Relaxed structures: Ti2CuAl

In Ti2CuAl, every Cu atom was replaced by Ru, Ag or Pt. Each began in the structure of Ti2CuAl, and the atoms and the lattice relaxed within its symmetry.

Ti2AgAl (I4/mmm), held on the lattice of Ti2CuAl, spin-polarized, relaxed in PBEsol:
{"group": "I4/mmm", "cell": {"a": 3.86, "c": 7.88}, "sites": [["Ag", "2b", 0, 0, 0.5], ["Al", "2a", 0, 0, 0], ["Ti", "4d", 0, 0.5, 0.25]]}
